Relaxed structures: Al5B2P2As5

In Al5B2P2As5, every As atom was replaced by N or Sb. Each began in the structure of Al5B2P2As5, and the atoms and the lattice relaxed within its symmetry.

Al5B2P2As5 (R3m), relaxed in r2SCAN:
{"group": "R3m", "cell": {"a": 3.8, "c": 65.914}, "sites": [["Al", "3a", 0, 0, 0.0023], ["Al", "3a", 0, 0, 0.2845], ["Al", "3a", 0, 0, 0.5667], ["Al", "3a", 0, 0, 0.72], ["Al", "3a", 0, 0, 0.8517], ["As", "3a", 0, 0, 0.1088], ["As", "3a", 0, 0, 0.2475], ["As", "3a", 0, 0, 0.4008], ["As", "3a", 0, 0, 0.6831], ["As", "3a", 0, 0, 0.9653], ["B", "3a", 0, 0, 0.1401], ["B", "3a", 0, 0, 0.4324], ["P", "3a", 0, 0, 0.5309], ["P", "3a", 0, 0, 0.8157]]}

Al5B2P2As5 (R3m), relaxed in PBEsol:
{"group": "R3m", "cell": {"a": 3.784, "c": 65.971}, "sites": [["Al", "3a", 0, 0, 0.1487], ["Al", "3a", 0, 0, 0.2798], ["Al", "3a", 0, 0, 0.4336], ["Al", "3a", 0, 0, 0.7157], ["Al", "3a", 0, 0, 0.9977], ["As", "3a", 0, 0, 0.0346], ["As", "3a", 0, 0, 0.3166], ["As", "3a", 0, 0, 0.5987], ["As", "3a", 0, 0, 0.7525], ["As", "3a", 0, 0, 0.8911], ["B", "3a", 0, 0, 0.5673], ["B", "3a", 0, 0, 0.8599], ["P", "3a", 0, 0, 0.1846], ["P", "3a", 0, 0, 0.4693]]}

Al5B2P2As5 (R3m), relaxed in HSE06:
{"group": "R3m", "cell": {"a": 3.791, "c": 65.984}, "sites": [["Al", "3a", 0, 0, 0.1485], ["Al", "3a", 0, 0, 0.2798], ["Al", "3a", 0, 0, 0.4335], ["Al", "3a", 0, 0, 0.7156], ["Al", "3a", 0, 0, 0.9977], ["As", "3a", 0, 0, 0.0346], ["As", "3a", 0, 0, 0.3168], ["As", "3a", 0, 0, 0.5989], ["As", "3a", 0, 0, 0.7525], ["As", "3a", 0, 0, 0.8911], ["B", "3a", 0, 0, 0.5674], ["B", "3a", 0, 0, 0.8599], ["P", "3a", 0, 0, 0.1844], ["P", "3a", 0, 0, 0.4692]]}

Al5B2P2N5 (R3m), unstable to distortion according to a learned potential, relaxed in PBEsol:
{"group": "R3m", "cell": {"a": 3.082, "c": 56.151}, "sites": [["Al", "3a", 0, 0, 0.0055], ["Al", "3a", 0, 0, 0.2937], ["Al", "3a", 0, 0, 0.582], ["Al", "3a", 0, 0, 0.7173], ["Al", "3a", 0, 0, 0.8477], ["B", "3a", 0, 0, 0.1262], ["B", "3a", 0, 0, 0.4222], ["N", "3a", 0, 0, 0.0983], ["N", "3a", 0, 0, 0.26], ["N", "3a", 0, 0, 0.3953], ["N", "3a", 0, 0, 0.6838], ["N", "3a", 0, 0, 0.9719], ["P", "3a", 0, 0, 0.5401], ["P", "3a", 0, 0, 0.806]]}

Al5B2P2N5 (R3m), unstable to distortion according to a learned potential, relaxed in HSE06:
{"group": "R3m", "cell": {"a": 3.079, "c": 55.991}, "sites": [["Al", "3a", 0, 0, 0.0055], ["Al", "3a", 0, 0, 0.2938], ["Al", "3a", 0, 0, 0.5821], ["Al", "3a", 0, 0, 0.7173], ["Al", "3a", 0, 0, 0.8478], ["B", "3a", 0, 0, 0.1261], ["B", "3a", 0, 0, 0.4221], ["N", "3a", 0, 0, 0.0982], ["N", "3a", 0, 0, 0.2601], ["N", "3a", 0, 0, 0.3951], ["N", "3a", 0, 0, 0.6838], ["N", "3a", 0, 0, 0.972], ["P", "3a", 0, 0, 0.5401], ["P", "3a", 0, 0, 0.806]]}

Al5B2P2Sb5 (R3m), unstable to distortion according to a learned potential, relaxed in PBEsol:
{"group": "R3m", "cell": {"a": 4.029, "c": 70.217}, "sites": [["Al", "3a", 0, 0, 0.0013], ["Al", "3a", 0, 0, 0.2816], ["Al", "3a", 0, 0, 0.5618], ["Al", "3a", 0, 0, 0.7211], ["Al", "3a", 0, 0, 0.8515], ["B", "3a", 0, 0, 0.1441], ["B", "3a", 0, 0, 0.4358], ["P", "3a", 0, 0, 0.5283], ["P", "3a", 0, 0, 0.8179], ["Sb", "3a", 0, 0, 0.112], ["Sb", "3a", 0, 0, 0.2442], ["Sb", "3a", 0, 0, 0.4033], ["Sb", "3a", 0, 0, 0.6835], ["Sb", "3a", 0, 0, 0.9638]]}

Al5B2P2Sb5 (R3m), unstable to distortion according to a learned potential, relaxed in HSE06:
{"group": "R3m", "cell": {"a": 4.041, "c": 70.242}, "sites": [["Al", "3a", 0, 0, 0.1481], ["Al", "3a", 0, 0, 0.2791], ["Al", "3a", 0, 0, 0.4377], ["Al", "3a", 0, 0, 0.7182], ["Al", "3a", 0, 0, 0.9986], ["B", "3a", 0, 0, 0.5647], ["B", "3a", 0, 0, 0.8563], ["P", "3a", 0, 0, 0.1818], ["P", "3a", 0, 0, 0.4714], ["Sb", "3a", 0, 0, 0.0362], ["Sb", "3a", 0, 0, 0.3167], ["Sb", "3a", 0, 0, 0.5972], ["Sb", "3a", 0, 0, 0.7557], ["Sb", "3a", 0, 0, 0.8884]]}

Al5B2P2Sb5 (R3m), held on the lattice of Al5B2P2As5, relaxed in r2SCAN:
{"group": "R3m", "cell": {"a": 3.801, "c": 65.9}, "sites": [["Al", "3a", 0, 0, 0.1485], ["Al", "3a", 0, 0, 0.2791], ["Al", "3a", 0, 0, 0.4392], ["Al", "3a", 0, 0, 0.7191], ["Al", "3a", 0, 0, 0.9991], ["B", "3a", 0, 0, 0.5631], ["B", "3a", 0, 0, 0.8548], ["P", "3a", 0, 0, 0.1824], ["P", "3a", 0, 0, 0.4728], ["Sb", "3a", 0, 0, 0.0362], ["Sb", "3a", 0, 0, 0.3162], ["Sb", "3a", 0, 0, 0.5961], ["Sb", "3a", 0, 0, 0.7561], ["Sb", "3a", 0, 0, 0.8875]]}

Al5B2P2Sb5 (R3m), held on the lattice of Al5B2P2As5, relaxed in PBEsol:
{"group": "R3m", "cell": {"a": 3.784, "c": 65.948}, "sites": [["Al", "3a", 0, 0, 0.0009], ["Al", "3a", 0, 0, 0.2805], ["Al", "3a", 0, 0, 0.5601], ["Al", "3a", 0, 0, 0.7213], ["Al", "3a", 0, 0, 0.8509], ["B", "3a", 0, 0, 0.1457], ["B", "3a", 0, 0, 0.4376], ["P", "3a", 0, 0, 0.5265], ["P", "3a", 0, 0, 0.817], ["Sb", "3a", 0, 0, 0.113], ["Sb", "3a", 0, 0, 0.2436], ["Sb", "3a", 0, 0, 0.4047], ["Sb", "3a", 0, 0, 0.6842], ["Sb", "3a", 0, 0, 0.9639]]}

Al5B2P2Sb5 (R3m), held on the lattice of Al5B2P2As5, relaxed in HSE06:
{"group": "R3m", "cell": {"a": 3.792, "c": 65.97}, "sites": [["Al", "3a", 0, 0, 0.1485], ["Al", "3a", 0, 0, 0.2791], ["Al", "3a", 0, 0, 0.439], ["Al", "3a", 0, 0, 0.719], ["Al", "3a", 0, 0, 0.999], ["B", "3a", 0, 0, 0.5632], ["B", "3a", 0, 0, 0.855], ["P", "3a", 0, 0, 0.1823], ["P", "3a", 0, 0, 0.4727], ["Sb", "3a", 0, 0, 0.0361], ["Sb", "3a", 0, 0, 0.3161], ["Sb", "3a", 0, 0, 0.5961], ["Sb", "3a", 0, 0, 0.756], ["Sb", "3a", 0, 0, 0.8877]]}
